Nb4RuCo4Ni (P4/mmm)

This crystal was derived from Ti4RuCo4Ni (P4/mmm; itself made from Ti4Co5Ni by substitution) by replacing Ti by Nb.

Method
VASP relaxed the cell in PBEsol, with PBE PAW potentials (Co, Ni, Nb_sv, Ru_pv), a 500 eV cutoff, Gaussian smearing of 0.1 eV. A copy was also relaxed with the machine-learned potential PET-OMat-S.

Computing times, on virtual CPUs of a shared Intel Xeon server
Method | k-points | One run
PBEsol (VASP) | 11×11×3 | 4.3 min on 8 CPUs
PET-OMat-S | n/a | 1.2 s on 1 CPU
One run is the wall time to compute the 10-atom cell from scratch, at fixed geometry with those k-points, plus any analysis of its bands, orbitals and charges, which differs between methods.

A machine-learned potential finds that this structure, once disturbed, distorts and gains at least 14 meV per atom. The density of states is a broadened average over interpolated bands, and can be 20% or more from the value at the Fermi level itself. The spins were started parallel, and another order may lie lower.

Structure
{"space_group": "P4/mmm (No. 123)", "abc_angstrom": [3.067, 3.067, 14.377], "angles": [90, 90, 90], "sites": [["Nb", "2h", 0.5, 0.5, 0.1745], ["Nb", "2h", 0.5, 0.5, 0.3872], ["Co", "2g", 0, 0, 0.0872], ["Co", "2g", 0, 0, 0.2811], ["Ni", "1c", 0.5, 0.5, 0], ["Ru", "1b", 0, 0, 0.5]]}

Stability
At 0 K, PET-OMat-S finds it unstable, with imaginary vibration in a supercell of 40 atoms (down to 97i cm⁻¹).

Properties
Formation energy (eV/atom): PBEsol gives −0.073, PET-OMat-S gives −0.051
Spin moment per atom (μB): PBEsol gives 0.28
Volume per atom (Å³): PBEsol gives 13.52, PET-OMat-S gives 14.17
Bulk modulus (GPa): PET-OMat-S gives 188
Density of states at E_F (states/eV per atom): PBEsol gives 1.04

It has no band gap in PBEsol, and the states at the Fermi level are mainly Co d and Nb d. In Quantum ESPRESSO, PBEsol converged to another spin state.